Relaxed structures: TiSiO4

Films of TiSiO4 with (100) faces were cut to different thicknesses. Each has the bulk's composition, and bare surfaces. Indices refer to the conventional cell of the ordered crystal (Cmmm). The in-plane lattice was held at the bulk's, and all atoms relaxed.

The (100) surface of TiSiO4 (Cmmm), 6.2 Å film, relaxed in PBEsol (GPAW):
12
Lattice="6.307 0 0 0 2.7929 0 0 0 18.7414" pbc="T T F"
O 0 1.396 6.415
Ti 0 0 7.545
O 2.04 0 7.707
O 4.267 0 7.707
Si 3.153 1.396 8.063
O 0 1.396 9.02
O 3.153 1.396 9.721
Si 0 1.396 10.679
O 1.114 0 11.034
O 5.193 0 11.034
Ti 3.153 0 11.197
O 3.153 1.396 12.326

The (100) surface of TiSiO4 (Cmmm), 9.4 Å film, relaxed in PBEsol (GPAW):
18
Lattice="6.307 0 0 0 2.7929 0 0 0 21.8608" pbc="T T F"
O 0 1.396 6.566
O 2.05 0 7.638
O 4.257 0 7.638
Ti 0 0 7.708
Si 3.153 1.396 7.91
O 0 1.396 9.161
O 3.153 1.396 9.608
O 1.203 0 10.93
Ti 3.153 0 10.93
O 5.104 0 10.93
Si 0 1.396 10.93
O 3.153 1.396 12.253
O 0 1.396 12.7
Si 3.153 1.396 13.951
Ti 0 0 14.153
O 2.05 0 14.223
O 4.257 0 14.223
O 0 1.396 15.294

The (100) surface of TiSiO4 (Cmmm), 12.5 Å film, relaxed in PBEsol (GPAW):
24
Lattice="6.307 0 0 0 2.7929 0 0 0 24.9802" pbc="T T F"
O 0 1.396 6.453
Ti 0 0 7.591
O 2.047 0 7.652
O 4.26 0 7.652
Si 3.153 1.396 7.959
O 0 1.396 9.046
O 3.153 1.396 9.644
Si 0 1.396 10.763
O 1.166 0 10.891
O 5.141 0 10.891
Ti 3.153 0 11.022
O 3.153 1.396 12.275
O 0 1.396 12.706
Ti 0 0 13.958
O 1.987 0 14.089
O 4.32 0 14.089
Si 3.153 1.396 14.217
O 0 1.396 15.336
O 3.153 1.396 15.934
Si 0 1.396 17.021
O 1.106 0 17.328
O 5.201 0 17.328
Ti 3.153 0 17.389
O 3.153 1.396 18.528

The (100) surface of TiSiO4 (Cmmm), 15.6 Å film, relaxed in PBEsol (GPAW):
30
Lattice="6.307 0 0 0 2.7929 0 0 0 28.0996" pbc="T T F"
O 0 1.396 6.51
Ti 0 0 7.649
O 2.049 0 7.637
O 4.258 0 7.637
Si 3.153 1.396 7.926
O 0 1.396 9.105
O 3.153 1.396 9.616
Si 0 1.396 10.848
O 1.177 0 10.921
O 5.13 0 10.921
Ti 3.153 0 10.97
O 3.153 1.396 12.238
O 0 1.396 12.728
Ti 0 0 14.05
O 2.004 0 14.05
O 4.303 0 14.05
Si 3.153 1.396 14.05
O 0 1.396 15.372
O 3.153 1.396 15.862
Ti 3.153 0 17.13
O 1.177 0 17.178
O 5.13 0 17.178
Si 0 1.396 17.252
O 3.153 1.396 18.484
O 0 1.396 18.994
Si 3.153 1.396 20.174
Ti 0 0 20.45
O 2.049 0 20.462
O 4.258 0 20.462
O 0 1.396 21.59
